Relaxed structures: AsSeCl

In AsSeCl, every As atom was replaced by P or Bi. Each began in the structure of AsSeCl, and the atoms and the lattice relaxed within its symmetry.

AsSeCl (P3m1), relaxed in PBEsol+D3 (SIESTA):
{"group": "P3m1", "cell": {"a": 3.718, "c": 5.831}, "sites": [["As", "1b", "1/3", "2/3", 0.0009], ["Cl", "1a", 0, 0, 0.7161], ["Se", "1c", "2/3", "1/3", 0.2547]]}

PSeCl (P3m1), unstable to distortion according to a learned potential, relaxed in rVV10 (our DFT code):
{"group": "P3m1", "cell": {"a": 3.646, "c": 5.906}, "sites": [["Cl", "1a", 0, 0, 0.7211], ["P", "1b", "1/3", "2/3", 0.0062], ["Se", "1c", "2/3", "1/3", 0.2444]]}

PSeCl (P3m1), unstable to distortion according to a learned potential, relaxed in r2SCAN+D3(BJ) (our DFT code):
{"group": "P3m1", "cell": {"a": 3.57, "c": 5.98}, "sites": [["Cl", "1a", 0, 0, 0.7312], ["P", "1b", "1/3", "2/3", 0.0044], ["Se", "1c", "2/3", "1/3", 0.236]]}

PSeCl (P3m1), unstable to distortion according to a learned potential, relaxed in LDA (VASP):
{"group": "P3m1", "cell": {"a": 3.533, "c": 5.757}, "sites": [["Cl", "1a", 0, 0, 0.7249], ["P", "1b", "1/3", "2/3", 0.0025], ["Se", "1c", "2/3", "1/3", 0.2442]]}

PSeCl (P3m1), unstable to distortion according to a learned potential, relaxed in r2SCAN+D4 (VASP):
{"group": "P3m1", "cell": {"a": 3.571, "c": 6.006}, "sites": [["Cl", "1a", 0, 0, 0.7324], ["P", "1b", "1/3", "2/3", 0.0044], ["Se", "1c", "2/3", "1/3", 0.2348]]}

PSeCl (P3m1), unstable to distortion according to a learned potential, relaxed in PBEsol+D3 (SIESTA):
{"group": "P3m1", "cell": {"a": 3.574, "c": 5.823}, "sites": [["Cl", "1a", 0, 0, 0.7274], ["P", "1b", "1/3", "2/3", 0.0004], ["Se", "1c", "2/3", "1/3", 0.2439]]}

BiSeCl (P3m1), relaxed in HSE06+D3 (VASP):
{"group": "P3m1", "cell": {"a": 4.098, "c": 6.278}, "sites": [["Bi", "1b", "1/3", "2/3", 0], ["Cl", "1a", 0, 0, 0.7262], ["Se", "1c", "2/3", "1/3", 0.2455]]}

BiSeCl (P3m1), relaxed in rVV10 (our DFT code):
{"group": "P3m1", "cell": {"a": 4.163, "c": 6.026}, "sites": [["Bi", "1b", "1/3", "2/3", 0.001], ["Cl", "1a", 0, 0, 0.7066], ["Se", "1c", "2/3", "1/3", 0.2641]]}

BiSeCl (P3m1), relaxed in r2SCAN+D3(BJ) (our DFT code):
{"group": "P3m1", "cell": {"a": 4.096, "c": 6.157}, "sites": [["Bi", "1b", "1/3", "2/3", 0.0008], ["Cl", "1a", 0, 0, 0.7177], ["Se", "1c", "2/3", "1/3", 0.2533]]}

BiSeCl (P3m1), relaxed in LDA (VASP):
{"group": "P3m1", "cell": {"a": 4.045, "c": 5.891}, "sites": [["Bi", "1b", "1/3", "2/3", 0.9997], ["Cl", "1a", 0, 0, 0.7062], ["Se", "1c", "2/3", "1/3", 0.2658]]}

BiSeCl (P3m1), relaxed in r2SCAN+D4 (VASP):
{"group": "P3m1", "cell": {"a": 4.1, "c": 6.193}, "sites": [["Bi", "1b", "1/3", "2/3", 0.0006], ["Cl", "1a", 0, 0, 0.7193], ["Se", "1c", "2/3", "1/3", 0.2519]]}

BiSeCl (P3m1), relaxed in PBEsol+D3 (SIESTA) (doubtful: it relaxed to a cell whose proportions differ from the given one's by over 8%):
{"group": "P3m1", "cell": {"a": 4.1, "c": 5.795}, "sites": [["Bi", "1b", "1/3", "2/3", 0.9989], ["Cl", "1a", 0, 0, 0.7007], ["Se", "1c", "2/3", "1/3", 0.2721]]}

PSeCl (P3m1), held on the lattice of AsSeCl, relaxed in HSE06+D3 (VASP):
{"group": "P3m1", "cell": {"a": 3.695, "c": 6.16}, "sites": [["Cl", "1a", 0, 0, 0.7521], ["P", "1b", "1/3", "2/3", 0.0018], ["Se", "1c", "2/3", "1/3", 0.2178]]}

PSeCl (P3m1), held on the lattice of AsSeCl, relaxed in rVV10 (our DFT code):
{"group": "P3m1", "cell": {"a": 3.786, "c": 5.959}, "sites": [["Cl", "1a", 0, 0, 0.7306], ["P", "1b", "1/3", "2/3", 0.0054], ["Se", "1c", "2/3", "1/3", 0.2357]]}

PSeCl (P3m1), held on the lattice of AsSeCl, relaxed in r2SCAN+D3(BJ) (our DFT code):
{"group": "P3m1", "cell": {"a": 3.703, "c": 6.049}, "sites": [["Cl", "1a", 0, 0, 0.7413], ["P", "1b", "1/3", "2/3", 0.0036], ["Se", "1c", "2/3", "1/3", 0.2268]]}

PSeCl (P3m1), held on the lattice of AsSeCl, relaxed in LDA (VASP):
{"group": "P3m1", "cell": {"a": 3.666, "c": 5.81}, "sites": [["Cl", "1a", 0, 0, 0.7356], ["P", "1b", "1/3", "2/3", 0.0015], ["Se", "1c", "2/3", "1/3", 0.2346]]}

PSeCl (P3m1), held on the lattice of AsSeCl, relaxed in r2SCAN+D4 (VASP):
{"group": "P3m1", "cell": {"a": 3.705, "c": 6.079}, "sites": [["Cl", "1a", 0, 0, 0.7427], ["P", "1b", "1/3", "2/3", 0.0036], ["Se", "1c", "2/3", "1/3", 0.2254]]}

PSeCl (P3m1), held on the lattice of AsSeCl, relaxed in PBEsol+D3 (SIESTA):
{"group": "P3m1", "cell": {"a": 3.719, "c": 5.831}, "sites": [["Cl", "1a", 0, 0, 0.7358], ["P", "1b", "1/3", "2/3", 0.9998], ["Se", "1c", "2/3", "1/3", 0.2361]]}
